Relaxed structures: Cd2OS

One point defect at a time was put into Cd2OS: O vacancy; S vacancy; Cd interstitial. The perfect cell has 36 atoms. Its lattice was held, and the atoms relaxed.

A neutral O vacancy in Cd2OS (P3m1), 36-atom cell, relaxed in r2SCAN:
{"group": "R3m", "cell": {"a": 11.574, "c": 19.068}, "sites": [["Cd", "3a", 0, 0, 0.3369], ["Cd", "3a", 0, 0, 0.7021], ["Cd", "3a", 0, 0, 0.9953], ["Cd", "9b", 0.2135, 0.427, 0.4739], ["Cd", "9b", 0.2204, 0.1102, 0.1418], ["Cd", "9b", 0.221, 0.1105, 0.484], ["Cd", "18c", 0.0016, 0.3348, 0.9981], ["O", "3a", 0, 0, 0.1101], ["O", "3a", 0, 0, 0.4509], ["O", "18c", 0.0062, 0.3336, 0.1138], ["S", "9b", 0.2055, 0.1028, 0.6188], ["S", "9b", 0.2191, 0.1095, 0.2749], ["S", "9b", 0.2215, 0.4431, 0.6066]]}

A neutral O vacancy in Cd2OS (P3m1), 36-atom cell, relaxed in PBEsol:
{"group": "R3m", "cell": {"a": 11.504, "c": 18.93}, "sites": [["Cd", "3a", 0, 0, 0.3372], ["Cd", "3a", 0, 0, 0.7029], ["Cd", "3a", 0, 0, 0.9944], ["Cd", "9b", 0.214, 0.4279, 0.4735], ["Cd", "9b", 0.2202, 0.1101, 0.142], ["Cd", "9b", 0.2212, 0.1106, 0.4846], ["Cd", "18c", 0.0018, 0.3348, 0.9977], ["O", "3a", 0, 0, 0.1098], ["O", "3a", 0, 0, 0.4516], ["O", "18c", 0.0063, 0.3335, 0.1138], ["S", "9b", 0.2043, 0.1022, 0.6195], ["S", "9b", 0.2186, 0.1093, 0.2749], ["S", "9b", 0.2214, 0.4428, 0.6062]]}

A neutral O vacancy in Cd2OS (P3m1), 36-atom cell, relaxed in r2SCAN+D4:
{"group": "R3m", "cell": {"a": 11.53, "c": 19.014}, "sites": [["Cd", "3a", 0, 0, 0.0041], ["Cd", "3a", 0, 0, 0.3692], ["Cd", "3a", 0, 0, 0.6619], ["Cd", "9b", 0.2144, 0.4289, 0.1401], ["Cd", "9b", 0.2204, 0.1102, 0.8083], ["Cd", "9b", 0.2212, 0.1106, 0.151], ["Cd", "18c", 0.0019, 0.3347, 0.6648], ["O", "3a", 0, 0, 0.1181], ["O", "3a", 0, 0, 0.7767], ["O", "18c", 0.0061, 0.3336, 0.7805], ["S", "9b", 0.2052, 0.1026, 0.2857], ["S", "9b", 0.2186, 0.1093, 0.9413], ["S", "9b", 0.2215, 0.4431, 0.2728]]}

A neutral S vacancy in Cd2OS (P3m1), 36-atom cell, relaxed in r2SCAN:
{"group": "R3m", "cell": {"a": 11.574, "c": 19.068}, "sites": [["Cd", "3a", 0, 0, 0.0383], ["Cd", "3a", 0, 0, 0.3645], ["Cd", "3a", 0, 0, 0.6838], ["Cd", "9b", 0.0853, 0.1706, 0.8901], ["Cd", "9b", 0.1052, 0.5526, 0.8887], ["Cd", "9b", 0.1059, 0.553, 0.2201], ["Cd", "18c", 0.0024, 0.3334, 0.0343], ["O", "9b", 0.1099, 0.2197, 0.6701], ["O", "9b", 0.1099, 0.555, 0.0043], ["O", "9b", 0.1111, 0.5555, 0.672], ["S", "3a", 0, 0, 0.1706], ["S", "3a", 0, 0, 0.5005], ["S", "18c", 0.0079, 0.3232, 0.836]]}

A neutral S vacancy in Cd2OS (P3m1), 36-atom cell, relaxed in PBEsol:
{"group": "R3m", "cell": {"a": 11.504, "c": 18.93}, "sites": [["Cd", "3a", 0, 0, 0.0383], ["Cd", "3a", 0, 0, 0.3651], ["Cd", "3a", 0, 0, 0.6817], ["Cd", "9b", 0.0852, 0.1705, 0.8903], ["Cd", "9b", 0.1052, 0.5526, 0.2192], ["Cd", "9b", 0.1053, 0.5526, 0.8885], ["Cd", "18c", 0.0021, 0.3333, 0.0348], ["O", "9b", 0.1099, 0.555, 0.0046], ["O", "9b", 0.1101, 0.2203, 0.6698], ["O", "9b", 0.1109, 0.5554, 0.6723], ["S", "3a", 0, 0, 0.1705], ["S", "3a", 0, 0, 0.5008], ["S", "18c", 0.0088, 0.3233, 0.836]]}

A neutral S vacancy in Cd2OS (P3m1), 36-atom cell, relaxed in r2SCAN+D4:
{"group": "R3m", "cell": {"a": 11.53, "c": 19.014}, "sites": [["Cd", "3a", 0, 0, 0.0381], ["Cd", "3a", 0, 0, 0.3644], ["Cd", "3a", 0, 0, 0.6855], ["Cd", "9b", 0.085, 0.17, 0.8896], ["Cd", "9b", 0.105, 0.5525, 0.8887], ["Cd", "9b", 0.1064, 0.5532, 0.2205], ["Cd", "18c", 0.0026, 0.3334, 0.0343], ["O", "9b", 0.1099, 0.2197, 0.6706], ["O", "9b", 0.1099, 0.555, 0.0044], ["O", "9b", 0.1111, 0.2221, 0.005], ["S", "3a", 0, 0, 0.1704], ["S", "3a", 0, 0, 0.5002], ["S", "18c", 0.0077, 0.3231, 0.8359]]}

A neutral Cd interstitial in Cd2OS (P3m1), 36-atom cell, relaxed in r2SCAN:
{"group": "R3m", "cell": {"a": 11.574, "c": 19.068}, "sites": [["Cd", "3a", 0, 0, 0.9704], ["Cd", "9b", 0.0783, 0.5392, 0.5792], ["Cd", "9b", 0.1074, 0.5537, 0.9241], ["Cd", "9b", 0.11, 0.555, 0.2581], ["Cd", "9b", 0.2183, 0.1092, 0.4488], ["Cd", "9b", 0.2208, 0.1104, 0.1091], ["Cd", "9b", 0.2221, 0.1111, 0.7849], ["O", "9b", 0.2028, 0.1014, 0.2227], ["O", "9b", 0.2115, 0.1058, 0.9003], ["O", "9b", 0.2218, 0.1109, 0.5623], ["S", "9b", 0.1078, 0.5539, 0.7166], ["S", "9b", 0.1086, 0.5543, 0.0577], ["S", "9b", 0.1099, 0.2199, 0.7256]]}

A neutral Cd interstitial in Cd2OS (P3m1), 36-atom cell, relaxed in PBEsol:
{"group": "R3m", "cell": {"a": 11.504, "c": 18.93}, "sites": [["Cd", "3a", 0, 0, 0.9731], ["Cd", "9b", 0.08, 0.54, 0.5793], ["Cd", "9b", 0.1073, 0.5536, 0.9239], ["Cd", "9b", 0.1103, 0.5551, 0.2585], ["Cd", "9b", 0.2169, 0.1085, 0.4485], ["Cd", "9b", 0.2216, 0.1108, 0.1085], ["Cd", "9b", 0.222, 0.444, 0.4513], ["O", "9b", 0.2037, 0.1019, 0.2227], ["O", "9b", 0.2144, 0.1072, 0.9003], ["O", "9b", 0.2216, 0.1108, 0.5624], ["S", "9b", 0.1066, 0.5533, 0.7169], ["S", "9b", 0.1085, 0.5542, 0.0572], ["S", "9b", 0.1095, 0.219, 0.7255]]}

A neutral Cd interstitial in Cd2OS (P3m1), 36-atom cell, relaxed in r2SCAN+D4:
{"group": "R3m", "cell": {"a": 11.53, "c": 19.014}, "sites": [["Cd", "3a", 0, 0, 0.6372], ["Cd", "9b", 0.078, 0.539, 0.2454], ["Cd", "9b", 0.1073, 0.5536, 0.5909], ["Cd", "9b", 0.1097, 0.5549, 0.9249], ["Cd", "9b", 0.2184, 0.1092, 0.1157], ["Cd", "9b", 0.2203, 0.1102, 0.7755], ["Cd", "9b", 0.2222, 0.4443, 0.1183], ["O", "9b", 0.202, 0.101, 0.8892], ["O", "9b", 0.2115, 0.1057, 0.5671], ["O", "9b", 0.2216, 0.1108, 0.2293], ["S", "9b", 0.107, 0.5535, 0.3828], ["S", "9b", 0.1087, 0.5544, 0.7243], ["S", "9b", 0.1099, 0.2198, 0.3922]]}
